Relaxed structures: Mn4CoAl5

Biaxial strain was applied to Mn4CoAl5 in the (001) plane. Positive strain is tensile. Indices refer to the conventional cell of the ordered crystal (P4/mmm). The atoms and the rest of the lattice relaxed, so that the only stress is the imposed one.

Mn4CoAl5 (P4/mmm), -0.5% biaxial strain in the (001) plane, spin-polarized, relaxed in r2SCAN (VASP):
{"group": "P4/mmm", "cell": {"a": 2.739, "c": 17.245}, "sites": [["Al", "1d", 0.5, 0.5, 0.5], ["Al", "2h", 0.5, 0.5, 0.0846], ["Al", "2h", 0.5, 0.5, 0.2914], ["Co", "1a", 0, 0, 0], ["Mn", "2g", 0, 0, 0.187], ["Mn", "2g", 0, 0, 0.3959]]}

Mn4CoAl5 (P4/mmm), -0.5% biaxial strain in the (001) plane, spin-polarized, relaxed in PBEsol (VASP):
{"group": "P4/mmm", "cell": {"a": 2.742, "c": 16.492}, "sites": [["Al", "1d", 0.5, 0.5, 0.5], ["Al", "2h", 0.5, 0.5, 0.0887], ["Al", "2h", 0.5, 0.5, 0.2941], ["Co", "1a", 0, 0, 0], ["Mn", "2g", 0, 0, 0.1906], ["Mn", "2g", 0, 0, 0.3971]]}

Mn4CoAl5 (P4/mmm), +0.5% biaxial strain in the (001) plane, spin-polarized, relaxed in r2SCAN (VASP):
{"group": "P4/mmm", "cell": {"a": 2.767, "c": 17.019}, "sites": [["Al", "1d", 0.5, 0.5, 0.5], ["Al", "2h", 0.5, 0.5, 0.0849], ["Al", "2h", 0.5, 0.5, 0.2919], ["Co", "1a", 0, 0, 0], ["Mn", "2g", 0, 0, 0.1874], ["Mn", "2g", 0, 0, 0.3962]]}

Mn4CoAl5 (P4/mmm), +0.5% biaxial strain in the (001) plane, spin-polarized, relaxed in PBEsol (VASP):
{"group": "P4/mmm", "cell": {"a": 2.769, "c": 16.249}, "sites": [["Al", "1d", 0.5, 0.5, 0.5], ["Al", "2h", 0.5, 0.5, 0.089], ["Al", "2h", 0.5, 0.5, 0.2942], ["Co", "1a", 0, 0, 0], ["Mn", "2g", 0, 0, 0.1909], ["Mn", "2g", 0, 0, 0.3972]]}

Mn4CoAl5 (P4/mmm), +1% biaxial strain in the (001) plane, spin-polarized, relaxed in r2SCAN (VASP):
{"group": "P4/mmm", "cell": {"a": 2.78, "c": 16.926}, "sites": [["Al", "1d", 0.5, 0.5, 0.5], ["Al", "2h", 0.5, 0.5, 0.085], ["Al", "2h", 0.5, 0.5, 0.292], ["Co", "1a", 0, 0, 0], ["Mn", "2g", 0, 0, 0.1875], ["Mn", "2g", 0, 0, 0.3963]]}

Mn4CoAl5 (P4/mmm), +1% biaxial strain in the (001) plane, spin-polarized, relaxed in PBEsol (VASP):
{"group": "P4/mmm", "cell": {"a": 2.783, "c": 16.123}, "sites": [["Al", "1d", 0.5, 0.5, 0.5], ["Al", "2h", 0.5, 0.5, 0.0892], ["Al", "2h", 0.5, 0.5, 0.2942], ["Co", "1a", 0, 0, 0], ["Mn", "2g", 0, 0, 0.191], ["Mn", "2g", 0, 0, 0.3972]]}

Mn4CoAl5 (P4/mmm), +1% biaxial strain in the (001) plane, other dimensions held, spin-polarized, relaxed in r2SCAN (VASP):
{"group": "P4/mmm", "cell": {"a": 2.78, "c": 17.125}, "sites": [["Al", "1d", 0.5, 0.5, 0.5], ["Al", "2h", 0.5, 0.5, 0.0844], ["Al", "2h", 0.5, 0.5, 0.2915], ["Co", "1a", 0, 0, 0], ["Mn", "2g", 0, 0, 0.1868], ["Mn", "2g", 0, 0, 0.396]]}

Mn4CoAl5 (P4/mmm), +1% biaxial strain in the (001) plane, other dimensions held, spin-polarized, relaxed in PBEsol (VASP):
{"group": "P4/mmm", "cell": {"a": 2.783, "c": 16.372}, "sites": [["Al", "1d", 0.5, 0.5, 0.5], ["Al", "2h", 0.5, 0.5, 0.0887], ["Al", "2h", 0.5, 0.5, 0.294], ["Co", "1a", 0, 0, 0], ["Mn", "2g", 0, 0, 0.1906], ["Mn", "2g", 0, 0, 0.3972]]}
